Relaxed structures from a DFT study of interstitial K in HfSiO4 (I41/amd)

They can include metastable forms and reference structures, such as a clean host or a free molecule. Learned potentials proposed many of the starting structures, and made any amorphous part.

A periodic cell (Hf42KO168Si42, charge +1), relaxed in r2SCAN:
253
Lattice="-13.1625 0 5.9708 -6.5812 -13.1625 0 3.2906 3.2906 14.927" pbc="T T T"
O -4.498 -8.245 0.325
Si -3.295 -4.945 0.751
O -6.572 -10.297 1.147
O -6.57 -12.726 1.153
O -9.862 -12.736 1.827
O -3.292 -6.161 1.834
O -3.29 -3.728 1.831
Si -6.575 -11.509 2.232
Si -6.591 -4.943 2.226
Hf -3.286 -1.646 2.238
O -7.786 -8.221 2.646
O -1.216 -1.621 2.64
O -5.352 -8.228 2.654
O -5.358 -1.65 2.656
O -11.937 -11.52 3.324
O -7.792 -11.508 3.312
O -7.803 -4.942 3.315
O -5.373 -4.943 3.296
Hf -9.867 -11.52 3.73
Si -6.573 -8.219 3.725
Hf -9.88 -4.95 3.736
Hf -3.309 -4.93 3.732
Si -6.576 -1.644 3.732
O -9.87 -9.447 4.146
O -9.873 -7.015 4.147
O -3.262 -2.86 4.146
O -3.285 -0.426 4.142
O -3.305 -7.001 4.183
O -9.87 -2.873 4.153
O -13.144 -9.443 4.828
O -6.596 -9.434 4.804
O -13.156 -7.01 4.823
O -6.575 -7.006 4.812
O -6.589 -2.857 4.813
O -6.585 -0.424 4.808
O -0.003 -0.409 4.8
Hf -13.156 -11.513 5.227
Hf -6.585 -11.498 5.214
Si -9.889 -8.231 5.223
Hf -13.168 -4.936 5.239
Hf -6.61 -4.923 5.206
Si -9.873 -1.66 5.242
Si -3.283 -1.64 5.222
O -17.663 -11.51 5.628
O -15.235 -11.509 5.636
O -11.086 -11.513 5.637
O -8.653 -11.508 5.633
O -11.101 -4.94 5.642
O -8.671 -4.939 5.641
O -4.544 -4.836 5.57
O -2.087 -4.975 5.759
O -4.526 -8.31 6.303
O -15.236 -8.246 6.295
O -11.099 -8.226 6.308
O -8.673 -8.223 6.3
O -11.09 -1.662 6.316
O -8.654 -1.658 6.315
O -4.503 -1.638 6.299
O -2.072 -1.631 6.31
Si -16.451 -11.514 6.717
Si -9.87 -11.502 6.712
Hf -13.17 -8.224 6.723
Hf -6.631 -8.218 6.696
Si -9.889 -4.936 6.721
Si -3.411 -4.897 6.717
Hf -13.162 -1.644 6.723
Hf -6.58 -1.64 6.717
O -13.166 -10.295 7.14
O -6.589 -10.28 7.127
O -13.187 -6.153 7.145
O -6.597 -6.152 7.135
O -6.592 -3.717 7.128
O -6.581 0.433 7.127
O 0.007 0.464 7.127
O -13.184 -3.719 7.15
O -16.451 -10.3 7.802
O -9.878 -10.288 7.792
O -9.895 -6.153 7.796
O -3.689 -6.111 7.765
O -9.889 -3.721 7.8
O -3.339 -3.695 7.821
O -9.872 0.431 7.794
O -3.286 0.446 7.793
Si -13.161 -11.517 8.21
Si -6.58 -11.49 8.214
Hf -3.478 -8.41 8.205
Hf -16.45 -8.229 8.214
Hf -9.898 -8.218 8.211
Si -13.19 -4.938 8.227
Si -6.623 -4.93 8.206
Hf -9.87 -1.646 8.212
Hf -3.282 -1.607 8.204
O -5.439 -8.273 8.617
O -14.389 -8.212 8.638
O -11.958 -8.213 8.639
O -7.839 -8.217 8.624
O -11.944 -1.629 8.621
O -7.793 -1.649 8.621
O -5.359 -1.643 8.621
O -1.21 -1.62 8.631
O -18.523 -11.498 9.285
O -14.374 -11.523 9.294
O -11.944 -11.519 9.289
O -14.396 -4.949 9.328
O -11.97 -4.947 9.303
O -7.833 -4.941 9.284
O -5.436 -4.876 9.333
O -1.216 1.666 9.288
O 1.218 1.651 9.293
Hf -16.448 -11.519 9.699
Hf -9.865 -11.503 9.7
Si -13.173 -8.211 9.716
Si -6.644 -8.231 9.716
Hf -9.891 -4.928 9.7
Hf -3.433 -4.822 9.734
Si -6.578 -1.657 9.697
Si -13.166 -1.629 9.691
Si 0.008 -1.62 9.712
O -16.408 -9.441 10.139
O -9.866 -9.439 10.113
O -9.873 -7.004 10.12
O -3.309 -7.023 10.075
O -9.87 -2.855 10.109
O -3.318 -2.821 10.129
O -9.857 -0.425 10.11
O -3.283 -0.406 10.113
O -13.163 -9.449 10.786
O -6.602 -9.441 10.791
O -13.171 -7.027 10.838
O -6.586 -7.004 10.772
O -6.587 -2.865 10.786
O -13.181 -2.847 10.757
O -6.573 -0.444 10.78
O -0.001 -0.403 10.787
Si -16.438 -8.225 11.222
Si -9.843 -8.224 11.188
Si -3.297 -8.23 11.18
Hf -13.147 -4.912 11.213
Hf -6.619 -4.932 11.207
Si -9.864 -1.642 11.191
Si -3.291 -1.602 11.209
Hf -6.565 1.599 11.183
Hf 0.001 1.646 11.204
O -2.084 -4.938 11.542
O -17.67 -11.545 11.596
O -15.228 -11.539 11.618
O -11.059 -4.909 11.58
O -8.649 -4.941 11.609
O -4.508 -4.914 11.607
O -4.493 1.633 11.599
O 2.079 1.623 11.616
O -2.067 1.653 11.61
O -11.059 -8.25 12.266
O -8.636 -8.222 12.274
O -4.501 -8.212 12.271
O -8.65 -1.656 12.272
O -11.081 -1.62 12.267
O -4.507 -1.629 12.281
O -2.069 -1.628 12.274
O -15.248 -8.186 12.358
Hf -13.072 -8.359 12.661
Hf -6.566 -8.232 12.694
Si -9.864 -4.943 12.687
Si -3.263 -4.937 12.673
Hf -6.583 -1.663 12.691
Hf -13.153 -1.572 12.662
Hf 0.009 -1.638 12.696
Si -9.878 1.576 12.672
Si -3.283 1.645 12.688
O -13.092 -10.382 13.044
O -13.029 -3.596 13.035
O -6.569 -10.3 13.107
O -6.565 -6.159 13.099
O -12.92 -6.006 13.126
O -6.574 -3.732 13.102
O -6.585 0.388 13.106
O 0.001 0.43 13.107
O -3.263 -6.159 13.74
O -3.26 -3.721 13.749
O -16.504 -10.372 13.762
O -9.86 -10.301 13.768
O -9.851 -6.16 13.764
O -9.853 -3.727 13.764
O -9.865 0.389 13.773
O -3.285 0.429 13.768
Hf -9.831 -8.229 14.186
Hf -3.281 -8.231 14.172
Si -6.55 -4.947 14.18
Si -12.952 -4.711 14.175
Hf -9.866 -1.67 14.185
Hf -3.289 -1.644 14.179
Si -6.577 1.604 14.182
Si 0.003 1.645 14.186
K -14.741 -6.573 14.357
O -14.299 -8.729 14.637
O -11.908 -8.274 14.57
O -7.774 -8.23 14.596
O -5.348 -8.227 14.594
O -7.795 -1.668 14.598
O -5.362 -1.668 14.596
O -1.219 -1.654 14.598
O -11.937 -1.628 14.604
O -14.22 -4.589 15.242
O -7.758 -4.946 15.266
O -5.333 -4.945 15.25
O -11.826 -4.833 15.309
O -7.797 1.615 15.258
O -5.363 1.632 15.261
O -1.213 1.645 15.265
O 1.219 1.643 15.263
Si -13.092 -8.395 15.683
Si -6.56 -8.23 15.678
Hf -9.798 -4.943 15.701
Hf -3.273 -4.938 15.66
Si -6.577 -1.669 15.674
Hf -9.871 1.594 15.694
Hf -3.286 1.64 15.674
O -16.54 -9.469 16.085
O -9.866 -9.446 16.095
O -9.848 -7.016 16.085
O -9.846 -2.873 16.1
O -3.294 -2.87 16.076
O -9.868 -0.447 16.099
O -3.298 -0.434 16.078
O -13.222 -7.04 16.61
O -13.02 -9.499 16.847
O -6.565 -7.012 16.754
O -6.575 -2.881 16.756
O -13.111 -2.811 16.8
O -6.578 -0.454 16.756
Hf -13.13 -4.897 17.149
Si -9.861 -8.227 17.172
Hf -6.558 -4.944 17.172
Si -9.866 -1.66 17.18
Hf -6.568 1.601 17.192
O -11.071 -4.955 17.602
O -8.636 -4.942 17.595
O -8.652 1.642 17.581
O -4.499 1.623 17.58
O -15.223 -8.257 18.206
O -11.08 -8.193 18.249
O -8.65 -1.653 18.255
O -11.077 -1.642 18.264
Hf -13.151 -8.247 18.666
Si -9.856 -4.94 18.675
Si -9.867 1.639 18.667
O -13.17 -6.161 19.029
O -13.168 -3.733 19.062
O -6.587 2.85 19.105
O -9.869 2.862 19.737
O -9.864 0.427 19.751
Si -13.159 -4.957 20.135
O -11.951 -1.654 20.57

A periodic cell (Hf16KO64Si16, charge +1), relaxed in r2SCAN:
97
Lattice="6.5812 -6.5812 5.9708 6.5812 6.5812 5.9708 -6.5812 -6.5812 5.9708" pbc="T T T"
O -1.229 -1.711 2.647
O 1.199 -1.823 2.653
Si -0.011 -1.687 3.734
Hf 3.353 1.695 3.733
O 3.325 -2.85 4.14
O 3.239 -0.426 4.055
O 0.003 -2.86 4.844
O -0.012 -0.417 4.755
Hf 0.044 -4.926 5.207
Si 3.277 -1.606 5.2
O -1.985 -4.758 5.536
O 2.073 -4.932 5.632
O 4.463 -4.864 5.576
O 2.079 1.641 5.595
O 4.496 1.632 5.634
O -4.414 -4.893 5.706
O 2.068 -1.62 6.284
O 4.503 -1.579 6.27
Si 3.289 -4.92 6.711
Si -3.077 -4.788 6.692
Hf 0 -1.632 6.722
Hf 6.585 -1.609 6.703
Si 3.269 1.646 6.711
Hf 6.446 4.787 6.695
O 0.006 -6.136 7.132
O 6.542 -3.645 7.106
O 6.602 0.422 7.115
O 6.535 2.815 7.096
O 6.088 -6.014 7.168
O 0 -3.696 7.153
K -4.937 -6.448 7.458
O 3.284 -6.136 7.791
O -2.8 -6.015 7.756
O 3.291 -3.697 7.771
O -3.25 -3.645 7.819
O 3.266 0.439 7.803
O 3.262 2.869 7.783
Hf -3.154 -8.377 8.23
Hf 3.275 -8.213 8.222
Si 0.001 -4.92 8.213
Si 6.367 -4.788 8.232
Hf 3.29 -1.633 8.202
Si 6.579 1.617 8.203
O -1.176 -8.261 8.626
O 1.234 -8.198 8.618
O 1.223 -1.62 8.641
O 5.361 -1.634 8.618
O 7.797 -1.619 8.626
O -1.211 -1.579 8.655
O 7.705 -4.896 9.218
O -1.173 -4.865 9.347
O 1.217 -4.931 9.291
O 5.361 1.628 9.252
O 7.801 1.661 9.272
O 5.276 -4.756 9.389
Si 0.039 -8.22 9.703
Hf 3.247 -4.926 9.718
Si 0.014 -1.605 9.725
Si 6.578 -1.63 9.7
Hf 9.87 1.638 9.712
Hf 3.296 1.662 9.696
O 3.266 -9.42 10.102
O 3.307 -6.993 10.117
O 3.289 -2.86 10.078
O 9.848 -2.849 10.121
O 9.868 -0.416 10.132
O 3.303 -0.416 10.169
O 0.024 -9.43 10.773
O 0.004 -6.997 10.763
O -0.035 -2.851 10.784
O 6.607 -2.838 10.793
O 6.566 -0.413 10.78
O 0.053 -0.427 10.871
Hf -0.064 -11.466 11.189
Si 3.294 -8.211 11.194
Hf 0.004 -4.946 11.181
Hf 6.574 -4.921 11.2
Si 3.302 -1.687 11.189
Si 9.832 -1.638 11.192
O 4.511 -4.952 11.643
O 2.071 -4.92 11.623
O 2.075 -8.201 12.269
O 4.512 -8.216 12.276
O 2.093 -1.825 12.272
O 4.52 -1.71 12.277
O 11.047 -1.681 12.269
O 8.639 -1.617 12.278
Si 3.293 -4.964 12.692
Hf 6.597 -1.633 12.677
O 6.607 -6.142 13.092
O 6.611 -3.712 13.112
O 3.269 -6.159 13.78
O 3.336 -3.767 13.798
Hf 3.288 -8.188 14.188
Si 6.603 -4.935 14.184
O 5.376 -4.95 15.261
O 7.794 -4.941 15.299

A periodic cell (Hf16KO64Si16, atomic moments summing to 0.9 μB), relaxed in r2SCAN:
97
Lattice="6.5812 -6.5812 5.9708 6.5812 6.5812 5.9708 -6.5812 -6.5812 5.9708" pbc="T T T"
O -1.211 -1.678 2.665
O 1.23 -1.705 2.669
Si 0.015 -1.723 3.73
Hf 3.311 1.631 3.723
O 3.321 -2.882 4.117
O 3.332 -0.455 4.147
O -0.009 -2.922 4.812
O 0.047 -0.527 4.818
Hf -0.002 -4.954 5.229
Si 3.32 -1.679 5.221
O -4.517 -4.946 5.646
O -2.076 -4.937 5.64
O 2.083 -4.929 5.647
O 4.515 -4.923 5.633
O 2.166 1.591 5.624
O 4.561 1.649 5.629
O 2.096 -1.691 6.295
O 4.523 -1.68 6.325
Si -3.294 -4.94 6.718
Si 3.305 -4.929 6.722
Hf 0.009 -1.671 6.718
Hf 6.594 -1.659 6.705
Si 3.362 1.624 6.712
Hf 6.535 4.924 6.739
O 6.523 -6.161 7.139
O 0.012 -6.132 7.127
O -0.005 -3.715 7.136
O 6.569 0.41 7.127
O 6.596 2.845 7.127
O 6.605 -3.727 7.155
O 3.321 -6.161 7.786
O -3.31 -6.125 7.836
O -3.299 -3.718 7.79
O 3.305 -3.735 7.832
O 3.345 0.41 7.774
O 3.317 2.85 7.777
Hf -3.291 -8.21 8.19
Hf 3.298 -8.239 8.207
Si 6.574 -4.953 8.227
Si -0.013 -4.928 8.207
Hf 3.268 -1.651 8.223
Si 6.593 1.627 8.206
O 7.83 -1.559 8.531
O 1.22 -8.264 8.627
O -1.206 -8.247 8.581
O -1.223 -1.644 8.622
O 1.184 -1.63 8.576
O 5.376 -1.736 8.755
O 1.19 -4.954 9.286
O 7.822 -5.044 9.273
O -1.226 -4.936 9.277
O 5.387 -4.925 9.347
O 5.376 1.625 9.286
O 7.811 1.649 9.285
Si -0.012 -8.247 9.691
Hf 3.233 -5.026 9.69
Si -0.001 -1.648 9.695
Si 6.721 -1.643 9.692
Hf 9.88 1.628 9.707
Hf 3.297 1.685 9.674
O 3.316 -9.461 10.114
O 3.241 -7.073 10.055
O 9.884 -2.87 10.113
O 2.956 -2.714 10.126
O 9.878 -0.434 10.146
O 3.177 -0.326 10.054
O 7.061 -2.85 10.719
O -0.019 -9.457 10.779
O -0.013 -7.025 10.765
O -0.004 -2.865 10.773
O 0.003 -0.425 10.765
O 6.624 -0.437 10.783
Hf 0.004 -11.527 11.192
Si 3.3 -8.242 11.184
Hf 6.743 -5.104 11.191
Hf 0.013 -4.94 11.184
K 4.888 -3.242 11.184
Si 9.881 -1.66 11.199
Si 3.083 -1.444 11.192
O 2.075 -4.986 11.602
O 4.489 -5.413 11.662
O 2.074 -8.238 12.236
O 4.51 -8.243 12.27
O 11.1 -1.676 12.269
O 8.713 -1.6 12.329
O 1.964 -1.534 12.33
O 4.353 -1.321 12.259
Si 3.283 -5.078 12.692
Hf 6.665 -1.593 12.694
O 6.562 -3.746 13.033
O 6.681 -6.181 13.11
O 3.374 -3.735 13.63
O 3.204 -6.19 13.851
Hf 3.311 -8.252 14.176
Si 6.591 -4.933 14.155
O 5.366 -4.963 15.229
O 7.8 -4.883 15.242

A periodic cell (Hf16KO64Si16, charge +1), relaxed in HSE06:
97
Lattice="6.5812 -6.5812 5.9708 6.5812 6.5812 5.9708 -6.5812 -6.5812 5.9708" pbc="T T T"
K 1.6 0.045 2.226
O -1.221 -1.688 2.634
O 1.175 -2.087 2.692
Si -0.028 -1.775 3.735
Hf 3.405 1.727 3.765
O 3.378 -2.863 4.149
O 3.25 -0.437 4.082
O 0.073 -0.438 4.669
O -0.098 -2.885 4.888
Hf 0.012 -4.95 5.221
Si 3.286 -1.625 5.206
O 2.069 -4.924 5.639
O 4.47 -4.917 5.601
O -2.053 -4.84 5.557
O 2.093 1.643 5.588
O 4.502 1.64 5.639
O -4.5 -5.012 5.779
O 2.067 -1.661 6.274
O 4.495 -1.576 6.282
Si -3.161 -4.907 6.711
Si 3.283 -4.927 6.714
Hf -0.005 -1.651 6.722
Hf 6.576 -1.598 6.695
Si 3.271 1.643 6.711
Hf 6.496 4.817 6.679
O -0.001 -6.151 7.136
O 6.453 -3.615 7.072
O 6.599 0.43 7.126
O 6.531 2.809 7.076
O 6.279 -6.006 7.156
O -0.001 -3.721 7.162
O -2.846 -6.109 7.756
O 3.283 -6.142 7.787
O -3.25 -3.714 7.811
O 3.286 -3.71 7.785
O 3.266 0.434 7.789
O 3.27 2.859 7.78
Hf -3.122 -8.399 8.208
Hf 3.286 -8.219 8.214
Si 0.008 -4.941 8.211
Si 6.368 -4.725 8.208
Hf 3.286 -1.642 8.209
Si 6.585 1.635 8.205
O -1.153 -8.281 8.619
O 1.241 -8.211 8.611
O -1.216 -1.626 8.636
O 1.209 -1.624 8.627
O 5.353 -1.642 8.632
O 7.785 -1.639 8.63
O 1.213 -4.955 9.29
O -1.165 -4.887 9.342
O 5.259 -4.808 9.346
O 7.652 -4.644 9.259
O 5.364 1.644 9.253
O 7.795 1.645 9.281
Si 0.057 -8.243 9.7
Hf 3.243 -4.932 9.725
Si 0.001 -1.627 9.705
Si 6.57 -1.64 9.702
Hf 3.296 1.647 9.694
Hf 9.875 1.624 9.715
O 3.265 -9.441 10.117
O 3.291 -7.016 10.114
O 3.222 -2.852 10.133
O 9.884 -2.84 10.123
O 3.303 -0.423 10.144
O 9.86 -0.427 10.123
O 0.043 -9.448 10.762
O 0.006 -7.016 10.755
O 0.001 -2.859 10.776
O 6.561 -2.827 10.813
O 0.001 -0.45 10.828
O 6.567 -0.425 10.778
Hf -0.023 -11.511 11.205
Si 3.29 -8.227 11.193
Hf 0.019 -4.956 11.195
Hf 6.572 -4.915 11.182
Si 3.269 -1.644 11.21
Si 9.852 -1.629 11.194
O 4.511 -4.983 11.627
O 2.078 -4.944 11.631
O 2.077 -8.228 12.271
O 4.503 -8.202 12.27
O 4.506 -1.733 12.268
O 11.064 -1.661 12.263
O 2.079 -1.611 12.331
O 8.651 -1.635 12.266
Si 3.305 -4.995 12.686
Hf 6.599 -1.651 12.669
O 6.609 -6.156 13.075
O 6.614 -3.737 13.108
O 3.272 -6.179 13.776
O 3.344 -3.785 13.768
Hf 3.279 -8.222 14.173
Si 6.602 -4.958 14.18
O 5.38 -4.97 15.251
O 7.8 -4.964 15.284

A periodic cell (Hf16KO64Si16, net moment 1 μB), relaxed in HSE06:
97
Lattice="6.5812 -6.5812 5.9708 6.5812 6.5812 5.9708 -6.5812 -6.5812 5.9708" pbc="T T T"
O 1.19 -1.631 2.596
O -1.238 -1.754 2.674
Si 0.008 -1.662 3.715
Hf 3.312 1.641 3.719
O 3.274 -0.447 4.114
O 3.258 -2.866 4.159
O 0.06 -2.866 4.8
O -0.023 -0.44 4.785
Hf 0.045 -4.948 5.203
Si 3.276 -1.638 5.22
O 2.068 -4.967 5.645
O 4.448 -4.891 5.587
O -1.969 -4.825 5.584
O 2.064 1.611 5.62
O 4.483 1.601 5.649
O -4.351 -4.611 5.659
O 2.071 -1.631 6.307
O 4.493 -1.638 6.292
K -4.884 -6.529 6.729
Si 3.283 -4.949 6.714
Si -3.085 -4.737 6.721
Hf -0.006 -1.655 6.72
Hf 6.583 -1.666 6.714
Si 3.264 1.613 6.72
Hf 6.423 4.771 6.722
O 0.005 -6.152 7.141
O -0.004 -3.721 7.149
O 6.542 -3.734 7.133
O 6.591 0.372 7.131
O 6.536 2.761 7.127
O 6.108 -6.14 7.193
O 3.279 -6.155 7.797
O -2.954 -6.003 7.782
O 3.285 -3.729 7.766
O 3.262 0.413 7.821
O 3.251 2.832 7.792
O -3.176 -3.621 7.857
Hf -3.237 -8.314 8.222
Hf 3.27 -8.24 8.221
Si 0 -4.939 8.217
Si 6.443 -4.937 8.22
Hf 3.283 -1.661 8.206
Si 6.567 1.567 8.212
O -1.191 -8.245 8.629
O 1.22 -8.227 8.637
O 7.782 -1.666 8.63
O -1.215 -1.591 8.643
O 5.356 -1.641 8.63
O 1.21 -1.673 8.655
O 7.782 -5.03 9.157
O -1.181 -4.922 9.333
O 1.218 -4.935 9.287
O 5.358 1.584 9.272
O 7.79 1.612 9.274
O 5.336 -4.85 9.377
Si 0.011 -8.222 9.706
Hf 3.27 -4.962 9.708
Si 6.569 -1.663 9.706
Si -0.01 -1.642 9.728
Hf 9.865 1.634 9.704
Hf 3.292 1.663 9.722
O 3.377 -2.895 10.036
O 3.309 -9.414 10.08
O 3.298 -7.013 10.125
O 9.815 -2.874 10.139
O 9.845 -0.443 10.138
O 3.204 -0.448 10.253
O -0.012 -9.423 10.782
O 0.004 -7.013 10.774
O -0.1 -2.888 10.768
O 6.594 -2.876 10.783
O 0.022 -0.461 10.848
O 6.566 -0.45 10.783
Hf -0.081 -11.469 11.189
Si 3.293 -8.231 11.195
Hf -0.007 -4.963 11.195
Hf 6.57 -4.95 11.206
Si 3.294 -1.786 11.192
Si 9.799 -1.665 11.201
O 2.076 -4.952 11.616
O 4.503 -4.947 11.647
O 2.093 -2.115 12.222
O 2.08 -8.228 12.27
O 4.511 -8.237 12.264
O 4.499 -1.691 12.278
O 10.993 -1.698 12.285
O 8.604 -1.64 12.282
Si 3.283 -4.95 12.699
Hf 6.565 -1.65 12.699
O 6.602 -6.161 13.106
O 6.595 -3.739 13.12
O 3.265 -6.165 13.767
O 3.34 -3.783 13.824
Hf 3.284 -8.186 14.206
Si 6.593 -4.956 14.192
O 5.365 -4.975 15.254
O 7.785 -4.958 15.298

A periodic cell (Hf16KO64Si16, charge -1), relaxed in HSE06:
97
Lattice="6.5812 -6.5812 5.9708 6.5812 6.5812 5.9708 -6.5812 -6.5812 5.9708" pbc="T T T"
O 1.212 -1.634 2.621
O -1.217 -1.648 2.66
Si 0.028 -1.65 3.707
Hf 3.251 1.662 3.711
O 3.297 -2.865 4.099
O 3.339 -0.41 4.128
O -0.005 -2.86 4.78
O 0.007 -0.424 4.771
Hf -0.027 -4.93 5.219
Si 3.333 -1.652 5.16
O -4.538 -5.005 5.612
O 2.053 -4.93 5.595
O 4.469 -4.893 5.615
O 2.067 1.627 5.639
O 4.476 1.648 5.626
O -2.11 -4.954 5.652
O 2.101 -1.645 6.202
O 4.531 -1.673 6.267
Si 3.256 -4.954 6.669
Si -3.34 -4.938 6.709
Hf -0.018 -1.615 6.684
Si 3.282 1.639 6.707
Hf 6.531 4.95 6.731
Hf 6.615 -1.636 6.751
O 0.134 -6.066 7.14
O -0.059 -3.685 7.113
O 6.538 2.869 7.137
O 6.515 -6.138 7.171
O 6.579 -3.716 7.154
O 6.529 0.443 7.154
O 3.276 -3.751 7.729
O 3.261 -6.157 7.769
O -3.467 -6.071 7.849
O -3.32 -3.689 7.755
O 3.312 0.421 7.759
O 3.256 2.835 7.8
Hf -3.198 -8.15 8.144
Hf 3.256 -1.666 8.09
Hf 3.3 -8.26 8.206
Si -0.046 -4.875 8.203
Si 6.532 -4.914 8.23
Si 6.55 1.659 8.213
O 1.145 -1.535 8.373
O -1.177 -1.601 8.632
O 7.837 -1.577 8.589
O 1.251 -8.199 8.69
O 5.382 -1.705 8.69
O -1.163 -8.313 8.813
O -1.277 -4.963 9.241
O 1.138 -4.941 9.296
O 7.746 -4.945 9.304
O 5.31 -4.848 9.303
O 5.341 1.65 9.295
O 7.778 1.679 9.262
Hf 3.181 -4.996 9.624
Si 6.674 -1.618 9.702
Hf 3.264 1.593 9.697
Hf 9.858 1.669 9.673
Si 0.066 -8.233 9.806
Si 0.104 -1.553 9.759
O 2.76 -2.882 9.858
O 3.226 -0.49 10.033
O 3.288 -9.471 10.129
O 3.269 -7.041 10.086
O 9.86 -2.844 10.118
O 9.869 -0.416 10.139
O 6.806 -2.858 10.741
Si 2.127 -1.542 10.677
O 0.039 -6.998 10.84
O -0.228 -2.886 10.759
O 6.605 -0.409 10.772
O 0.112 -9.447 10.858
Hf -0.055 -11.527 11.206
Si 3.284 -8.241 11.185
Hf 6.614 -4.962 11.186
Hf -0.052 -4.894 11.198
K 4.519 -2.722 11.185
Si 9.871 -1.635 11.205
O 4.455 -5.08 11.572
O 2.039 -4.939 11.6
O 2.088 -8.203 12.267
O 4.498 -8.202 12.254
O 2.098 -1.686 12.297
O 11.05 -1.691 12.322
O 8.679 -1.617 12.303
Si 3.255 -4.983 12.669
O 4.687 -1.135 12.668
Hf 6.611 -1.527 12.859
O 6.534 -6.091 13.056
O 6.523 -3.681 13.073
O 3.352 -3.707 13.663
O 3.252 -6.148 13.783
Hf 3.368 -8.218 14.191
Si 6.54 -4.895 14.156
O 7.76 -4.959 15.227
O 5.34 -4.863 15.236
O 6.18 -6.923 16.785

A periodic cell (Hf16KO64Si16, charge +1), relaxed in DD-RSH-CAM:
97
Lattice="6.5812 -6.5812 5.9708 6.5812 6.5812 5.9708 -6.5812 -6.5812 5.9708" pbc="T T T"
K 1.601 0.044 2.225
O -1.221 -1.69 2.634
O 1.159 -2.071 2.694
Si -0.037 -1.774 3.735
Hf 3.413 1.727 3.766
O 3.374 -2.859 4.149
O 3.255 -0.447 4.085
O 0.062 -0.448 4.671
O -0.098 -2.88 4.884
Hf 0.01 -4.948 5.222
Si 3.285 -1.627 5.206
O 2.074 -4.927 5.64
O 4.462 -4.919 5.605
O -2.058 -4.84 5.561
O 2.103 1.646 5.592
O 4.498 1.643 5.64
O -4.489 -5.001 5.777
O 2.074 -1.661 6.272
O 4.487 -1.581 6.28
Si -3.162 -4.899 6.711
Si 3.281 -4.927 6.714
Hf -0.005 -1.651 6.721
Hf 6.575 -1.601 6.696
Si 3.274 1.642 6.711
Hf 6.496 4.808 6.679
O 0 -6.144 7.139
O 6.451 -3.615 7.079
O 6.598 0.434 7.127
O 6.534 2.8 7.077
O 6.295 -5.99 7.154
O 0 -3.728 7.164
O -2.862 -6.092 7.755
O 3.281 -6.135 7.785
O -3.248 -3.714 7.811
O 3.284 -3.717 7.781
O 3.27 0.441 7.787
O 3.273 2.851 7.779
Hf -3.119 -8.402 8.208
Hf 3.283 -8.218 8.216
Si 0.011 -4.94 8.212
Si 6.367 -4.724 8.208
Hf 3.286 -1.642 8.209
Si 6.584 1.632 8.205
O -1.148 -8.281 8.619
O 1.233 -8.214 8.613
O -1.208 -1.63 8.637
O 1.202 -1.628 8.629
O 5.359 -1.64 8.635
O 7.779 -1.637 8.632
O 1.209 -4.954 9.289
O -1.155 -4.89 9.34
O 5.26 -4.806 9.339
O 7.636 -4.659 9.26
O 5.371 1.643 9.252
O 7.787 1.644 9.278
Si 0.055 -8.245 9.7
Hf 3.245 -4.931 9.723
Si 0.001 -1.63 9.704
Si 6.57 -1.637 9.702
Hf 3.296 1.647 9.694
Hf 9.874 1.62 9.718
O 3.266 -9.433 10.119
O 3.287 -7.022 10.116
O 3.227 -2.844 10.135
O 9.887 -2.836 10.126
O 3.303 -0.43 10.145
O 9.861 -0.436 10.125
O 0.039 -9.441 10.76
O 0.007 -7.025 10.754
O -0.001 -2.855 10.775
O 6.564 -2.82 10.81
O -0.002 -0.461 10.825
O 6.57 -0.43 10.777
Hf -0.023 -11.51 11.206
Si 3.288 -8.226 11.193
Hf 0.024 -4.962 11.194
Hf 6.572 -4.915 11.181
Si 3.272 -1.643 11.21
Si 9.855 -1.631 11.194
O 4.504 -4.979 11.628
O 2.087 -4.945 11.633
O 2.083 -8.224 12.269
O 4.495 -8.204 12.268
O 4.502 -1.73 12.268
O 11.06 -1.664 12.261
O 2.089 -1.616 12.329
O 8.66 -1.637 12.263
Si 3.307 -4.992 12.687
Hf 6.604 -1.65 12.667
O 6.606 -6.149 13.079
O 6.61 -3.744 13.108
O 3.275 -6.172 13.773
O 3.344 -3.79 13.768
Hf 3.279 -8.22 14.171
Si 6.601 -4.958 14.18
O 5.387 -4.967 15.25
O 7.793 -4.962 15.28
